Relaxed structures: NbSeTe

Biaxial strain was applied to a sheet of NbSeTe in its plane. Positive strain is tensile. Only the atoms relaxed in the strained cells.

A sheet of NbSeTe, -2% biaxial strain in its plane, relaxed in PBEsol:
6
Lattice="3.3885 0 0 0 5.9918 0 0 0 16.7985" pbc="T T F"
Te 0.847 3.637 6.427
Se 2.541 0.612 6.763
Nb 2.541 2.603 8.408
Nb 0.847 5.599 8.391
Se 0.847 3.608 10.036
Te 2.541 0.641 10.371

A sheet of NbSeTe, -1% biaxial strain in its plane, relaxed in PBEsol:
6
Lattice="3.4231 0 0 0 6.0529 0 0 0 16.7985" pbc="T T F"
Te 0.856 3.672 6.443
Se 2.567 0.619 6.784
Nb 2.567 2.63 8.407
Nb 0.856 5.657 8.392
Se 0.856 3.645 10.015
Te 2.567 0.646 10.356

A sheet of NbSeTe, +1% biaxial strain in its plane, relaxed in PBEsol:
6
Lattice="3.4922 0 0 0 6.1752 0 0 0 16.7985" pbc="T T F"
Te 0.873 3.74 6.473
Se 2.619 0.634 6.815
Nb 2.619 2.687 8.407
Nb 0.873 5.775 8.391
Se 0.873 3.721 9.983
Te 2.619 0.653 10.325

A sheet of NbSeTe, +2% biaxial strain in its plane, relaxed in PBEsol:
6
Lattice="3.5268 0 0 0 6.2364 0 0 0 16.7985" pbc="T T F"
Te 0.882 3.773 6.489
Se 2.645 0.643 6.829
Nb 2.645 2.715 8.409
Nb 0.882 5.833 8.389
Se 0.882 3.761 9.969
Te 2.645 0.655 10.31
